Relaxed structures: Sb2Se3

Sheets with different numbers of (100) layers were taken from layered Sb2Se3, stacked as in the bulk. Each sheet stands free in vacuum, and its atoms and in-plane lattice relaxed.

A sheet of Sb2Se3 (Pnma), 1 layer, relaxed in PBE+D3(BJ) (Quantum ESPRESSO):
10
Lattice="9.7692 0 0 0 3.9927 0 0 0 18.0476" pbc="T T F"
Se 8.104 2.995 5.913
Sb 9.544 0.998 7.11
Se 4.616 0.998 7.251
Sb 6.292 2.995 8.218
Se 1.593 2.995 8.684
Se 8.176 0.998 9.363
Sb 3.477 0.998 9.829
Se 5.153 2.995 10.797
Sb 0.225 2.995 10.938
Se 1.665 0.998 12.135
